Relaxed structures from a DFT study of Be on Si's site in SiO2 (P3221)

They can include metastable forms and reference structures, such as a clean host or a free molecule. Learned potentials proposed many of the starting structures, and made any amorphous part.

A periodic cell (1 Be, 48 O and 23 Si atoms, charge -1, net moment 1 μB), relaxed in HSE06:
72
Lattice="-4.9196 -8.521 0 -9.8392 0 0 0 0 -10.8317" pbc="T T T"
Si -8.497 -6.28 -10.799
Si -10.967 -2.006 -10.783
Si -6.079 -1.998 -10.795
O -11.943 -5.984 -10.232
O -7.041 -6.028 -10.161
O -4.609 -1.771 -10.183
O -9.546 -1.714 -10.078
O -9.513 -6.765 -9.666
O -4.584 -6.751 -9.72
O -2.163 -2.497 -9.653
O -7.079 -2.46 -9.627
Si -11.006 -6.587 -9.026
Si -6.012 -6.538 -9.025
Si -3.617 -2.255 -9.008
Si -8.509 -2.228 -8.931
O -11.543 -7.936 -8.461
O -6.563 -7.92 -8.408
O -9.007 -3.652 -8.361
O -4.128 -3.629 -8.354
O -10.897 -5.404 -7.904
O -3.533 -1.124 -7.866
O -5.927 -5.449 -7.846
O -8.499 -1.135 -7.736
Be -12.498 -8.351 -7.306
Si -7.503 -8.51 -7.239
Si -9.981 -4.282 -7.238
Si -5.036 -4.282 -7.186
O -13.365 -7.244 -6.658
O -8.421 -7.365 -6.584
O -6.055 -3.195 -6.589
O -10.914 -3.131 -6.599
O -6.849 -0.767 -6.211
O -9.062 -4.887 -6.051
O -1.659 -0.622 -6.084
O -4.122 -4.794 -5.973
Si -13.427 -6.251 -5.463
Si -6.198 -2.036 -5.486
Si -8.529 -6.262 -5.413
Si -1.193 -2.019 -5.441
O -4.759 -1.693 -4.807
O -11.999 -5.968 -4.726
O -7.084 -6.026 -4.749
O -9.627 -1.803 -4.701
O -2.287 -2.494 -4.354
O -9.542 -6.771 -4.266
O -4.594 -6.725 -4.259
O -7.136 -2.562 -4.276
Si -3.717 -2.201 -3.678
Si -10.993 -6.512 -3.61
Si -6.04 -6.511 -3.617
Si -8.564 -2.282 -3.601
O -11.497 -7.91 -2.983
O -6.542 -7.896 -2.957
O -4.222 -3.556 -2.974
O -9.053 -3.659 -2.932
O -8.45 -1.149 -2.457
O -3.552 -1.08 -2.524
O -10.884 -5.432 -2.408
O -6.005 -5.394 -2.447
Si -9.953 -4.293 -1.759
Si -5.079 -4.25 -1.8
Si -7.507 -0.01 -1.823
Si -2.58 -0.003 -1.824
O -13.349 -7.388 -1.175
O -8.409 -7.387 -1.143
O -6.022 -3.16 -1.085
O -10.856 -3.146 -1.085
O -4.085 -4.884 -0.701
O -1.666 -0.671 -0.673
O -6.571 -0.646 -0.677
O -8.986 -4.898 -0.63
Si -13.394 -6.253 -0.023

A periodic cell (1 Be, 48 O and 23 Si atoms, charge +4), relaxed in HSE06:
72
Lattice="-4.9196 -8.521 0 -9.8392 0 0 0 0 -10.8317" pbc="T T T"
Si -8.501 -6.221 -10.806
Si -1.303 -2.019 -10.814
O -9.599 -2.074 -10.328
O -12.172 -6.069 -10.172
O -4.758 -1.753 -10.192
O -7.105 -2.901 -10.147
O -7.146 -5.875 -10.038
Si -8.626 -3.286 -9.958
O -9.63 -6.699 -9.775
O -4.745 -6.818 -9.71
O -2.266 -2.308 -9.546
Si -11.05 -6.385 -9.114
Si -3.778 -2.22 -9.029
Si -6.104 -6.487 -8.949
O -8.953 -3.895 -8.527
O -6.763 -7.846 -8.364
O -11.186 -7.903 -8.299
O -4.198 -3.57 -8.3
O -11.031 -5.326 -7.929
O -3.898 -0.969 -7.874
O -5.859 -5.506 -7.703
O -12.42 -7.954 -7.472
Si -9.97 -4.263 -7.321
Be -10.03 -8.52 -7.224
Si -2.691 0 -7.222
Si -5.047 -4.257 -7.116
O -7.478 -0.633 -7.022
O -10.781 -3.017 -6.729
O -8.819 -7.551 -6.571
O -6.108 -3.198 -6.501
O -6.267 -0.623 -6.158
O -9.114 -4.95 -6.142
O -1.844 -0.673 -6.079
O -4.025 -4.62 -5.912
Si -1.183 -2.028 -5.488
Si -8.699 -6.302 -5.414
Si -6.127 -2.13 -5.324
O -7.187 -6.22 -4.896
O -4.709 -1.811 -4.662
O -9.662 -1.693 -4.731
Si -3.705 -5.229 -4.479
O -2.223 -2.634 -4.394
O -9.681 -6.768 -4.252
O -12.024 -5.614 -4.286
O -7.249 -2.439 -4.264
O -4.68 -6.441 -4.114
Si -6.223 -6.498 -3.627
Si -3.58 -2.291 -3.63
Si -8.69 -2.214 -3.57
Si -11.007 -6.504 -3.389
O -4.086 -3.945 -3.253
O -11.628 -7.914 -2.975
O -6.602 -7.914 -2.983
O -9.214 -3.597 -2.89
O -6.295 -5.29 -2.521
O -8.587 -1.152 -2.386
O -3.457 -1.246 -2.424
O -10.66 -5.634 -2.058
Si -5.169 -4.316 -1.917
Si -12.564 -8.518 -1.802
Si -7.51 -8.517 -1.801
Si -10.085 -4.196 -1.694
O -5.748 -2.88 -1.55
O -13.505 -7.36 -1.22
O -8.376 -7.267 -1.179
O -11.213 -3.221 -1.096
O -4.3 -4.916 -0.72
O -6.711 -0.601 -0.627
O -1.686 -0.6 -0.617
O -9.005 -4.568 -0.354
Si -6.09 -2.012 -0.217
Si -3.773 -6.296 -0.037

A periodic cell (1 Be, 48 O and 23 Si atoms, charge -1, net moment 1 μB), relaxed in HSE06:
72
Lattice="-4.9196 -8.521 0 -9.8392 0 0 0 0 -10.8317" pbc="T T T"
Si -13.446 -6.283 -10.814
Si -8.55 -6.275 -10.806
Si -6.096 -2.028 -10.805
O -7.106 -6.006 -10.155
O -9.533 -1.78 -10.194
O -4.633 -1.781 -10.175
O -12.011 -6.098 -10.114
O -9.55 -6.792 -9.656
O -4.66 -6.744 -9.699
O -7.112 -2.532 -9.682
O -2.168 -2.51 -9.697
Si -10.995 -6.604 -8.954
Si -6.082 -6.495 -9.004
Si -3.611 -2.267 -9.028
Si -8.544 -2.228 -8.966
O -6.603 -7.878 -8.376
O -9.084 -3.676 -8.431
O -4.1 -3.648 -8.367
O -11.503 -8.018 -8.347
O -5.999 -5.367 -7.859
O -3.527 -1.134 -7.883
O -10.896 -5.461 -7.822
O -8.505 -1.174 -7.816
Be -12.582 -8.514 -7.218
Si -9.971 -4.279 -7.239
Si -5.051 -4.24 -7.199
Si -2.599 0 -7.221
O -8.446 -7.384 -6.561
O -13.426 -7.328 -6.641
O -10.921 -3.153 -6.583
O -5.982 -3.059 -6.624
O -9.023 -4.874 -6.07
O -1.686 -0.644 -6.066
O -6.593 -0.505 -6.093
O -4.168 -4.837 -6
Si -13.464 -6.291 -5.48
Si -6.079 -1.915 -5.492
Si -8.53 -6.256 -5.413
Si -11.003 -2.026 -5.436
O -12.032 -5.991 -4.762
O -4.632 -1.729 -4.789
O -7.087 -6.014 -4.745
O -9.579 -1.782 -4.746
O -9.552 -6.743 -4.266
O -4.611 -6.744 -4.251
O -2.187 -2.514 -4.285
O -7.09 -2.43 -4.329
Si -11.015 -6.495 -3.638
Si -6.051 -6.512 -3.611
Si -8.524 -2.241 -3.63
Si -3.633 -2.244 -3.638
O -6.583 -7.887 -2.955
O -4.146 -3.61 -2.962
O -11.492 -7.869 -2.944
O -8.992 -3.624 -2.943
O -10.907 -5.368 -2.483
O -8.447 -1.119 -2.474
O -3.533 -1.124 -2.477
O -5.985 -5.403 -2.436
Si -9.963 -4.255 -1.815
Si -5.043 -4.267 -1.796
Si -7.506 -0.001 -1.806
Si -2.598 0 -1.807
O -10.906 -3.119 -1.177
O -13.367 -7.401 -1.141
O -8.448 -7.393 -1.137
O -5.987 -3.153 -1.13
O -4.074 -4.897 -0.666
O -6.577 -0.653 -0.664
O -1.669 -0.637 -0.655
O -9.069 -4.91 -0.646
Si -10.974 -2.01 -0.001

A periodic cell (1 Be, 48 O and 23 Si atoms, charge +4), relaxed in DD-RSH-CAM:
72
Lattice="-4.9196 -8.521 0 -9.8392 0 0 0 0 -10.8317" pbc="T T T"
Si -8.539 -6.224 -10.795
O -9.649 -2.132 -10.352
O -7.163 -2.91 -10.216
O -12.254 -6.131 -10.082
O -4.837 -1.8 -10.108
O -7.239 -5.876 -9.972
Si -8.655 -3.302 -9.981
O -4.853 -6.796 -9.796
O -9.706 -6.681 -9.827
O -2.32 -2.307 -9.617
Si -11.072 -6.375 -9.102
Si -6.131 -6.442 -8.952
Si -3.779 -2.197 -9.014
O -8.962 -3.864 -8.549
O -6.74 -7.769 -8.294
O -11.13 -7.836 -8.21
O -4.142 -3.488 -8.195
O -11.003 -5.279 -7.982
O -3.848 -0.914 -7.923
O -5.792 -5.439 -7.772
O -12.306 -7.934 -7.442
Si -9.932 -4.276 -7.342
Be -9.962 -8.519 -7.224
Si -7.575 -8.52 -7.221
Si -5.009 -4.243 -7.094
O -7.352 -0.652 -7.062
O -10.712 -3.08 -6.661
O -8.771 -7.604 -6.523
O -6.078 -3.243 -6.449
O -6.206 -0.693 -6.251
O -9.061 -5.031 -6.245
O -1.825 -0.75 -6.146
O -4.034 -4.652 -5.891
Si -1.212 -2.073 -5.484
Si -8.701 -6.324 -5.428
Si -6.144 -2.141 -5.335
O -7.243 -6.218 -4.822
O -4.782 -1.826 -4.606
O -9.771 -1.715 -4.643
Si -3.737 -5.213 -4.456
O -2.316 -2.639 -4.461
O -7.331 -2.376 -4.36
O -9.762 -6.72 -4.337
O -12.086 -5.606 -4.217
O -4.732 -6.384 -4.091
Si -6.251 -6.456 -3.589
Si -3.616 -2.289 -3.64
Si -8.707 -2.176 -3.571
Si -11.014 -6.469 -3.397
O -4.103 -3.931 -3.257
O -11.588 -7.858 -2.925
O -6.62 -7.846 -2.929
O -9.166 -3.53 -2.828
O -6.283 -5.253 -2.505
O -3.432 -1.222 -2.479
O -8.528 -1.099 -2.44
O -10.582 -5.603 -2.115
Si -5.131 -4.327 -1.917
Si -12.512 -8.518 -1.802
Si -7.514 -8.517 -1.801
Si -10.046 -4.187 -1.694
O -5.668 -2.912 -1.494
O -13.447 -7.415 -1.166
O -8.353 -7.292 -1.122
O -11.198 -3.259 -1.107
O -4.252 -4.984 -0.783
O -6.671 -0.659 -0.678
O -1.702 -0.666 -0.67
O -9.023 -4.582 -0.349
Si -6.094 -2.048 -0.209
Si -3.79 -6.335 -0.038
Si -1.33 -2.059 -0.019

A periodic cell (1 Be, 48 O and 23 Si atoms, charge +2, net moment 2 μB), relaxed in DD-RSH-CAM:
72
Lattice="-4.9196 -8.521 0 -9.8392 0 0 0 0 -10.8317" pbc="T T T"
Si -3.732 -6.323 -10.81
Si -8.496 -6.191 -10.801
O -9.574 -2.109 -10.369
O -7.091 -2.882 -10.184
O -4.716 -1.851 -10.146
O -9.73 -6.572 -9.95
O -12.231 -6.043 -10.032
Si -8.59 -3.287 -9.974
O -7.217 -5.836 -9.944
O -4.864 -6.769 -9.798
O -2.235 -2.335 -9.611
Si -11.058 -6.486 -9.049
Si -3.699 -2.204 -8.984
Si -6.123 -6.432 -8.912
O -8.922 -3.849 -8.549
O -11.188 -7.872 -8.363
O -6.763 -7.747 -8.285
O -4.087 -3.534 -8.219
O -10.916 -5.324 -7.956
O -8.935 -0.143 -7.991
O -3.767 -0.981 -7.927
O -5.76 -5.424 -7.735
O -8.748 -1.101 -7.365
Si -9.895 -4.29 -7.336
Be -10.633 -8.511 -7.208
Si -7.646 -8.502 -7.213
Si -4.967 -4.211 -7.073
O -10.702 -3.095 -6.66
O -8.669 -7.507 -6.474
O -5.986 -3.179 -6.444
O -8.995 -4.955 -6.199
O -1.809 -0.734 -6.168
O -6.272 -0.619 -6.049
O -3.979 -4.655 -5.874
Si -1.192 -2.046 -5.513
Si -8.606 -6.28 -5.426
Si -6.136 -2.005 -5.362
O -7.144 -6.144 -4.797
O -9.765 -1.69 -4.642
O -2.287 -2.617 -4.467
O -4.806 -1.906 -4.465
Si -3.662 -5.2 -4.438
O -7.306 -2.446 -4.374
O -9.625 -6.629 -4.263
O -12.001 -5.595 -4.221
O -4.643 -6.38 -4.045
Si -6.174 -6.441 -3.577
Si -3.571 -2.28 -3.615
Si -8.652 -2.149 -3.612
Si -10.922 -6.432 -3.385
O -4.001 -3.958 -3.21
O -11.505 -7.807 -2.885
O -6.539 -7.845 -2.933
O -9.139 -3.476 -2.826
O -6.221 -5.259 -2.47
O -8.456 -1.046 -2.494
O -3.336 -1.217 -2.447
O -10.53 -5.557 -2.091
Si -5.063 -4.334 -1.9
Si -12.44 -8.499 -1.793
Si -7.432 -8.499 -1.789
Si -9.99 -4.14 -1.687
O -5.615 -2.924 -1.488
O -13.372 -7.424 -1.098
O -8.252 -7.256 -1.132
O -11.154 -3.223 -1.111
O -4.199 -4.99 -0.765
O -6.596 -0.675 -0.696
O -1.627 -0.636 -0.642
O -8.927 -4.516 -0.379
Si -6.012 -2.05 -0.194
Si -1.266 -2.043 -0.002

A periodic cell (1 Be, 48 O and 23 Si atoms, charge +1, net moment 3 μB), relaxed in DD-RSH-CAM:
72
Lattice="-4.9196 -8.521 0 -9.8392 0 0 0 0 -10.8317" pbc="T T T"
Si -8.594 -6.304 -10.81
O -9.593 -1.8 -10.169
O -12.088 -6.019 -10.121
O -7.192 -6.039 -10.104
O -4.66 -1.751 -10.145
O -4.717 -6.773 -9.763
O -7.107 -2.476 -9.75
O -9.651 -6.781 -9.726
O -2.206 -2.46 -9.712
Si -8.536 -2.309 -9.123
Si -11.05 -6.5 -9.002
Si -6.11 -6.517 -9.045
Si -3.621 -2.216 -9.033
O -4.123 -3.573 -8.366
O -6.568 -7.862 -8.329
O -8.945 -3.547 -8.252
O -11.573 -7.769 -8.244
O -10.857 -5.285 -7.972
O -5.938 -5.387 -7.924
O -8.486 -1.081 -7.949
O -3.507 -1.109 -7.893
Be -12.39 -8.485 -7.286
Si -5.014 -4.285 -7.272
Si -9.945 -4.253 -7.208
Si -2.579 -0.003 -7.22
O -13.387 -7.453 -6.499
O -8.422 -7.43 -6.528
O -5.931 -3.21 -6.52
O -10.848 -3.137 -6.527
O -4.058 -4.949 -6.168
O -9.048 -4.949 -6.097
O -6.614 -0.736 -6.097
O -1.655 -0.668 -6.102
Si -8.552 -6.297 -5.419
Si -6.048 -2.15 -5.361
Si -1.167 -2.013 -5.413
Si -3.631 -6.214 -5.34
O -12.047 -6.032 -4.709
O -7.143 -6.03 -4.728
O -4.669 -1.805 -4.696
O -9.603 -1.746 -4.707
O -9.597 -6.764 -4.31
O -4.702 -6.756 -4.326
O -7.182 -2.467 -4.327
O -2.207 -2.492 -4.309
Si -10.988 -6.503 -3.595
Si -6.117 -6.486 -3.604
Si -8.583 -2.224 -3.582
Si -3.594 -2.242 -3.584
O -11.504 -7.854 -2.944
O -6.588 -7.826 -2.906
O -9.044 -3.575 -2.895
O -4.083 -3.599 -2.919
O -10.873 -5.367 -2.494
O -5.945 -5.333 -2.528
O -8.417 -1.091 -2.485
O -3.49 -1.096 -2.493
Si -12.412 -8.508 -1.806
Si -7.505 -8.507 -1.794
Si -9.968 -4.268 -1.788
Si -5.022 -4.257 -1.806
O -13.327 -7.407 -1.125
O -8.436 -7.422 -1.106
O -10.902 -3.165 -1.12
O -5.932 -3.133 -1.143
O -9.065 -4.939 -0.663
O -4.131 -4.938 -0.687
O -6.562 -0.661 -0.705
O -1.651 -0.669 -0.698
Si -3.637 -6.287 0
Si -6.051 -2.002 -0.031
Si -1.189 -2.026 -0.02

A periodic cell (1 Be, 48 O and 23 Si atoms, charge -1, net moment 1 μB), relaxed in DD-RSH-CAM:
72
Lattice="-4.9196 -8.521 0 -9.8392 0 0 0 0 -10.8317" pbc="T T T"
Si -13.448 -6.293 -10.802
Si -8.57 -6.309 -10.808
Si -10.98 -2.022 -10.822
Si -6.111 -2.032 -10.804
O -12.056 -6.003 -10.112
O -7.159 -6.045 -10.12
O -9.59 -1.767 -10.125
O -4.694 -1.778 -10.123
O -9.625 -6.747 -9.717
O -4.702 -6.741 -9.737
O -7.17 -2.499 -9.733
O -2.229 -2.465 -9.745
Si -11.053 -6.584 -8.984
Si -6.092 -6.483 -9.021
Si -8.556 -2.212 -8.962
Si -3.629 -2.224 -9.033
O -11.551 -7.919 -8.385
O -9.074 -3.64 -8.42
O -6.581 -7.821 -8.317
O -4.085 -3.576 -8.33
O -10.882 -5.415 -7.888
O -5.953 -5.327 -7.932
O -3.495 -1.089 -7.923
O -8.453 -1.188 -7.814
Be -12.624 -8.43 -7.418
Si -9.947 -4.299 -7.271
Si -5.01 -4.258 -7.227
Si -2.566 -0.007 -7.219
O -5.927 -3.124 -6.563
O -8.397 -7.45 -6.491
O -13.385 -7.429 -6.541
O -10.845 -3.2 -6.537
O -8.99 -4.945 -6.16
O -4.141 -4.918 -6.083
O -1.67 -0.721 -6.121
O -6.515 -0.592 -6.03
Si -13.483 -6.329 -5.472
Si -8.552 -6.28 -5.424
Si -11.006 -2.064 -5.443
Si -6.063 -2.052 -5.412
O -12.107 -6.002 -4.702
O -7.166 -6.013 -4.69
O -9.651 -1.78 -4.673
O -4.675 -1.822 -4.689
O -7.183 -2.431 -4.365
O -9.631 -6.716 -4.339
O -4.692 -6.709 -4.302
O -2.228 -2.539 -4.345
Si -11.036 -6.455 -3.636
Si -6.085 -6.466 -3.609
Si -3.597 -2.26 -3.6
Si -8.566 -2.202 -3.606
O -11.476 -7.797 -2.896
O -6.571 -7.804 -2.896
O -8.985 -3.552 -2.88
O -4.092 -3.576 -2.868
O -10.862 -5.31 -2.538
O -5.964 -5.325 -2.499
O -8.4 -1.052 -2.524
O -3.445 -1.095 -2.527
Si -12.392 -8.501 -1.8
Si -7.475 -8.515 -1.798
Si -9.933 -4.254 -1.802
Si -5.028 -4.263 -1.777
O -8.418 -7.457 -1.08
O -13.314 -7.431 -1.079
O -10.852 -3.161 -1.103
O -5.946 -3.176 -1.078
O -9.026 -4.976 -0.717
O -4.103 -4.96 -0.692
O -6.551 -0.704 -0.73
O -1.624 -0.684 -0.71

A periodic cell (1 Be, 48 O and 23 Si atoms, charge -2), relaxed in DD-RSH-CAM:
72
Lattice="-4.9196 -8.521 0 -9.8392 0 0 0 0 -10.8317" pbc="T T T"
Si -13.438 -6.287 -10.821
Si -8.565 -6.309 -10.794
Si -10.986 -2.049 -10.822
Si -6.12 -2.041 -10.792
O -12.044 -6.016 -10.134
O -7.165 -6.024 -10.094
O -9.604 -1.787 -10.12
O -4.697 -1.791 -10.118
O -4.711 -6.695 -9.765
O -2.245 -2.494 -9.755
O -9.624 -6.763 -9.722
O -7.183 -2.506 -9.729
Si -11.061 -6.615 -8.982
Si -6.078 -6.456 -9.003
Si -3.633 -2.232 -9.021
Si -8.561 -2.196 -8.937
O -11.547 -7.943 -8.396
O -9.075 -3.635 -8.4
O -6.558 -7.808 -8.319
O -4.096 -3.566 -8.297
O -10.881 -5.416 -7.912
O -5.95 -5.31 -7.91
O -3.452 -1.08 -7.942
O -8.469 -1.163 -7.811
Si -9.96 -4.306 -7.269
Si -7.46 -8.52 -7.222
Si -5.041 -4.215 -7.175
Be -7.555 0 -7.223
O -13.389 -7.356 -6.635
O -8.37 -7.438 -6.502
O -10.869 -3.209 -6.535
O -5.961 -3.104 -6.532
O -9.019 -4.955 -6.143
O -1.641 -0.713 -6.124
O -4.158 -4.886 -6.042
O -6.63 -0.579 -6.043
Si -13.482 -6.326 -5.507
Si -6.142 -1.906 -5.46
Si -8.553 -6.288 -5.421
Si -10.998 -2.065 -5.44
O -12.104 -6.018 -4.714
O -7.165 -6.028 -4.687
O -9.629 -1.829 -4.679
O -4.704 -1.761 -4.721
O -9.616 -6.731 -4.324
O -4.683 -6.735 -4.323
O -7.123 -2.507 -4.308
O -2.244 -2.497 -4.348
Si -11.039 -6.48 -3.651
Si -6.065 -6.472 -3.62
Si -8.517 -2.235 -3.622
Si -3.644 -2.211 -3.648
O -11.476 -7.804 -2.881
O -6.549 -7.802 -2.885
O -8.986 -3.569 -2.877
O -4.107 -3.529 -2.885
O -10.868 -5.325 -2.552
O -5.936 -5.33 -2.512
O -8.406 -1.074 -2.527
O -3.466 -1.062 -2.548
Si -7.471 -8.52 -1.806
Si -9.937 -4.272 -1.813
Si -5.016 -4.247 -1.799
Si -7.482 0.001 -1.806
O -8.386 -7.455 -1.066
O -13.325 -7.443 -1.087
O -10.857 -3.188 -1.101
O -5.947 -3.193 -1.062
O -9.033 -4.992 -0.724
O -4.069 -4.952 -0.732
O -6.561 -0.717 -0.727
O -1.635 -0.718 -0.724

A periodic cell (1 Be, 48 O and 23 Si atoms, charge -1, net moment 1 μB), relaxed in DD-RSH-CAM:
72
Lattice="-4.9196 -8.521 0 -9.8392 0 0 0 0 -10.8317" pbc="T T T"
Si -8.545 -6.308 -10.812
Si -6.09 -2.033 -10.828
Si -1.187 -2.037 -10.828
O -12.032 -6.004 -10.161
O -7.144 -6.041 -10.104
O -9.635 -1.756 -10.086
O -4.693 -1.788 -10.12
O -4.684 -6.722 -9.756
O -9.605 -6.763 -9.738
O -7.166 -2.484 -9.736
O -2.246 -2.496 -9.738
Si -11.038 -6.577 -9.02
Si -6.063 -6.479 -9.011
Si -8.565 -2.28 -9.043
Si -3.64 -2.232 -9.009
O -11.532 -7.898 -8.4
O -6.543 -7.832 -8.322
O -9.003 -3.597 -8.301
O -4.108 -3.565 -8.293
O -10.852 -5.376 -7.956
O -5.934 -5.339 -7.912
O -8.513 -1.091 -7.875
O -3.466 -1.077 -7.934
Si -7.465 -8.52 -7.22
Be -12.353 -8.35 -7.177
Si -9.963 -4.304 -7.224
Si -5.036 -4.242 -7.175
O -13.353 -7.325 -6.614
O -8.377 -7.435 -6.506
O -10.875 -3.194 -6.537
O -5.99 -3.157 -6.534
O -9.037 -4.965 -6.111
O -6.709 -0.696 -6.121
O -1.635 -0.71 -6.126
O -4.143 -4.872 -6.028
Si -13.467 -6.298 -5.473
Si -6.154 -1.967 -5.462
Si -8.546 -6.302 -5.403
Si -11.015 -2.06 -5.424
O -12.081 -6.002 -4.701
O -7.15 -6.038 -4.692
O -9.628 -1.839 -4.691
O -4.722 -1.757 -4.743
O -9.608 -6.745 -4.306
O -4.668 -6.736 -4.312
O -7.129 -2.526 -4.295
O -2.263 -2.493 -4.345
Si -3.671 -2.212 -3.654
Si -11.026 -6.476 -3.628
Si -6.061 -6.487 -3.619
Si -8.527 -2.243 -3.618
O -11.481 -7.812 -2.893
O -6.547 -7.831 -2.909
O -8.995 -3.574 -2.875
O -4.136 -3.534 -2.903
O -5.947 -5.354 -2.5
O -10.86 -5.336 -2.516
O -8.414 -1.08 -2.527
O -3.49 -1.07 -2.547
Si -12.409 -8.52 -1.819
Si -7.485 -8.519 -1.827
Si -9.928 -4.274 -1.797
Si -5.026 -4.262 -1.808
O -13.328 -7.448 -1.091
O -8.388 -7.432 -1.103
O -10.835 -3.178 -1.081
O -5.956 -3.201 -1.068
O -9.014 -4.963 -0.693
O -4.079 -4.952 -0.731
O -6.566 -0.713 -0.732
O -1.66 -0.708 -0.718
Si -13.436 -6.285 -0.001

A periodic cell (48 O and 24 Si atoms), relaxed in DD-RSH-CAM:
72
Lattice="-4.9196 -8.521 0 -9.8392 0 0 0 0 -10.8317" pbc="T T T"
Si -3.644 -6.279 -10.828
Si -8.561 -6.246 -10.828
O -12.084 -6.034 -10.114
O -7.16 -5.996 -10.119
O -9.653 -1.778 -10.111
O -4.737 -1.778 -10.119
O -7.193 -2.526 -9.754
O -2.273 -2.498 -9.754
O -9.618 -6.722 -9.739
O -4.709 -6.74 -9.737
Si -11.02 -6.501 -9.025
Si -6.111 -6.492 -9.028
Si -8.587 -2.254 -9.031
Si -3.668 -2.243 -9.033
O -11.488 -7.865 -8.354
O -6.613 -7.846 -8.362
O -9.075 -3.577 -8.308
O -4.144 -3.593 -8.34
O -10.89 -5.384 -7.898
O -5.961 -5.384 -7.893
O -8.42 -1.109 -7.928
O -3.514 -1.114 -7.921
Si -9.972 -4.289 -7.2
Si -5.031 -4.287 -7.213
Si -7.481 -0.028 -7.241
Si -2.581 -0.021 -7.237
O -13.305 -7.45 -6.532
O -8.414 -7.466 -6.505
O -10.903 -3.222 -6.478
O -5.944 -3.205 -6.493
O -1.626 -0.71 -6.165
O -9.021 -4.973 -6.12
O -4.085 -4.965 -6.127
O -6.552 -0.715 -6.146
Si -13.437 -6.314 -5.428
Si -8.53 -6.312 -5.416
Si -10.996 -2.033 -5.422
Si -6.066 -2.041 -5.415
O -9.57 -1.793 -4.762
O -12.037 -6.054 -4.717
O -7.116 -6.055 -4.736
O -4.661 -1.773 -4.723
O -4.657 -6.775 -4.332
O -9.575 -6.746 -4.293
O -7.117 -2.462 -4.295
O -2.194 -2.422 -4.282
Si -10.984 -6.487 -3.604
Si -6.054 -6.492 -3.628
Si -8.537 -2.21 -3.625
Si -3.61 -2.184 -3.601
O -11.469 -7.821 -2.888
O -6.544 -7.809 -2.886
O -9.019 -3.542 -2.901
O -4.075 -3.517 -2.877
O -5.902 -5.324 -2.556
O -10.858 -5.328 -2.514
O -8.434 -1.043 -2.546
O -3.509 -1.024 -2.516
Si -12.424 -8.502 -1.812
Si -7.498 -8.475 -1.799
Si -9.954 -4.223 -1.806
Si -5.016 -4.236 -1.813
O -13.34 -7.406 -1.113
O -8.412 -7.367 -1.117
O -5.978 -3.174 -1.119
O -10.893 -3.131 -1.131
O -9.052 -4.892 -0.671
O -4.12 -4.931 -0.693
O -6.627 -0.704 -0.696
O -1.688 -0.658 -0.68
Si -6.13 -2.046 -0.004
Si -1.21 -2.016 -0.004

A periodic cell (1 Be, 48 O and 23 Si atoms, charge +3, net moment 1 μB), relaxed in HSE06:
72
Lattice="-4.9196 -8.521 0 -9.8392 0 0 0 0 -10.8317" pbc="T T T"
Si -3.739 -6.341 -10.83
Si -1.271 -1.991 -10.81
O -9.554 -2.041 -10.356
O -4.673 -1.806 -10.221
O -12.192 -6.105 -10.081
O -7.145 -5.838 -10.054
O -7.066 -2.868 -10.146
Si -8.591 -3.261 -9.973
O -9.651 -6.612 -9.864
O -4.798 -6.878 -9.745
O -2.201 -2.278 -9.524
Si -11.042 -6.515 -9.037
Si -6.124 -6.474 -8.96
Si -3.724 -2.216 -9.008
O -8.916 -3.84 -8.538
O -11.138 -7.913 -8.295
O -6.808 -7.804 -8.346
O -4.115 -3.595 -8.309
O -10.977 -5.314 -7.949
O -3.889 -1.003 -7.865
O -5.826 -5.477 -7.735
O -13.363 -8.481 -7.646
Si -9.939 -4.268 -7.339
Be -10.254 -8.47 -7.225
Si -7.676 -8.512 -7.225
Si -5.021 -4.225 -7.137
O -8.21 -0.661 -6.76
O -10.713 -3.006 -6.708
O -6.049 -3.128 -6.568
O -8.827 -7.533 -6.546
O -9.049 -4.927 -6.163
O -1.848 -0.668 -6.114
O -6.241 -0.558 -6.079
O -4.037 -4.618 -5.898
Si -1.21 -2.015 -5.491
Si -8.66 -6.286 -5.432
Si -6.143 -2.04 -5.389
O -7.141 -6.216 -4.909
O -4.776 -1.875 -4.564
O -9.753 -1.62 -4.65
Si -3.682 -5.229 -4.484
O -2.272 -2.645 -4.437
O -7.326 -2.464 -4.411
O -11.993 -5.611 -4.317
O -9.615 -6.689 -4.22
O -4.639 -6.454 -4.109
Si -6.191 -6.506 -3.637
Si -3.595 -2.311 -3.61
Si -8.685 -2.199 -3.6
Si -10.968 -6.47 -3.397
O -4.038 -3.984 -3.22
O -11.573 -7.888 -2.984
O -6.57 -7.924 -2.998
O -9.222 -3.576 -2.917
O -6.261 -5.311 -2.519
O -3.42 -1.251 -2.417
O -8.476 -1.172 -2.397
O -10.665 -5.596 -2.056
Si -5.128 -4.354 -1.899
Si -12.482 -8.518 -1.806
Si -7.487 -8.505 -1.809
Si -10.068 -4.163 -1.697
O -5.709 -2.914 -1.546
O -13.444 -7.392 -1.2
O -8.331 -7.23 -1.215
O -11.193 -3.188 -1.095
O -4.272 -4.964 -0.702
O -6.603 -0.599 -0.657
O -1.664 -0.578 -0.618
O -8.957 -4.509 -0.396
Si -6.022 -2.019 -0.219
Si -8.498 -6.185 -0.001
